Crystal record: Y3Cu4Zn2 (C2/m)

The starting structure is a calculated one from the Alexandria database (agm005601401).

How was it computed?
We optimised the atoms and lattice with plane-wave r2SCAN in our DFT code, keeping the symmetry. We then ran the hybrid HSE06 (our DFT code) on the result. For comparison we relaxed it with PBEsol (our DFT code) and the machine-learned potential SevenNet-l3i5.

Computing times, on virtual CPUs of a shared Intel Xeon server
Method | k-points | One run
r2SCAN (our DFT code) | 8×8×4 | 1.8 min on 2 CPUs
r2SCAN (VASP) | 8×8×4 | not given
PBEsol (our DFT code) | 8×8×4 | 1.9 min on 1 CPU
HSE06 (our DFT code) | 8×8×4 | 85 s on 8 CPUs
SevenNet-l3i5 | n/a | under 1 s on 1 CPU
One run is the wall time to compute the 9-atom cell from scratch, at fixed geometry with those k-points, plus any analysis of its bands, orbitals and charges, which differs between methods.

HSE06 tends to make a metal's bands too wide and its moments too large, so a GGA is often nearer to measurement. The density of states is a broadened average over interpolated bands, and can be 20% or more from the value at the Fermi level itself.

What does the calculation predict?
Property | Method and value
Formation energy (eV/atom) | r2SCAN gives −0.305, PBEsol gives −0.286, SevenNet-l3i5 gives −0.311
Volume per atom (Å³) | r2SCAN gives 18.58, PBEsol gives 17.97, SevenNet-l3i5 gives 18.97
Bulk modulus (GPa) | PBEsol gives 84, SevenNet-l3i5 gives 75
Density of states at E_F (states/eV per atom) | r2SCAN gives 0.69, HSE06 gives 0.61, PBEsol gives 0.65
Shear modulus (GPa) | PBEsol gives 23, SevenNet-l3i5 gives 20
Debye temperature from elasticity (K) | PBEsol gives 240, SevenNet-l3i5 gives 223

It has no band gap in r2SCAN. It has none in HSE06 either.

What is known of its stability?
At 0 K, PBEsol finds no imaginary vibration at the zone centre, though SevenNet-l3i5 finds a vibration that is very soft or unstable.

Where are the atoms?
The crystal is monoclinic (C2/m). Its primitive cell in POSCAR format:
Y3Cu4Zn2
1.0
5.1403 -2.1442 0.0361
5.1403 2.1442 0.0361
-3.1885 0 7.5632
Cu Zn Y
4 2 3
Direct
0.0793 0.0793 0.4119
0.9207 0.9207 0.5881
0.2732 0.2732 0.9384
0.7268 0.7268 0.0616
0.3546 0.3546 0.6893
0.6454 0.6454 0.3107
0 0 0
0.3524 0.3524 0.3136
0.6476 0.6476 0.6864